Cubic Ca2PbZrO6 from first principles

This crystal was modelled from Sr2HfZrO6 (Fm-3m) by replacing Sr by Ca, then replacing Hf by Pb.

Method
GPAW relaxed the cell in PBEsol, with GPAW's PBE PAW data sets, plane waves to 800 eV, Gaussian smearing of 0.02 eV. That geometry also served for the hybrid HSE06 (VASP). A copy was also relaxed with the machine-learned potential MACE-MPA-0.

Computing times, on virtual CPUs of a shared server
Method | k-points | One run
PBEsol (GPAW) | 5×5×5 | 4.4 min on 2 CPUs
LAK (VASP) | 5×5×5 | not given
HSE06 (VASP) | 3×3×3 | not given
MACE-MPA-0 | n/a | under 1 s on 1 CPU
One run is the wall time to compute the 10-atom cell from scratch, at fixed geometry with those k-points, plus any analysis of its bands, orbitals and charges, which differs between methods.

A machine-learned potential finds that this structure, once disturbed, distorts and gains at least 227 meV per atom. The HSE06 k-mesh misses a band edge, which was reached by a step of 0.20 eV along the PBEsol bands. Spin-orbit coupling is left out of the properties listed below, though the crystal holds Pb.

Properties
Band gap (eV): PBEsol gives 2.97, HSE06 gives 4.53
Formation energy (eV/atom): PBEsol gives −2.388, MACE-MPA-0 gives −2.426
Volume per atom (Å³): PBEsol gives 14.12, MACE-MPA-0 gives 14.90
Harmonic-mean electron mass (m_e): PBEsol gives 0.368
Highest TO phonon at Γ (cm⁻¹): PBEsol gives 830, MACE-MPA-0 gives 795

In PBEsol the gap is direct; the valence edge is mainly O p; the conduction edge is mainly O s, Pb s and O p.

Stability
At 0 K, PBEsol finds it unstable, with imaginary vibration at the zone centre (down to 239i cm⁻¹).

Structure
data_Ca2PbZrO6
_symmetry_space_group_name_H-M 'Fm-3m'
_symmetry_Int_Tables_number 225
_cell_length_a 8.266
_cell_length_b 8.266
_cell_length_c 8.266
_cell_angle_alpha 90
_cell_angle_beta 90
_cell_angle_gamma 90
loop_
_atom_site_label
_atom_site_fract_x
_atom_site_fract_y
_atom_site_fract_z
O1 0 0 0.2539
Ca1 0.25 0.25 0.25
Zr1 0 0 0.5
Pb1 0 0 0

Zr has 6 O at 2.03 Å; Pb has 6 O at 2.10 Å.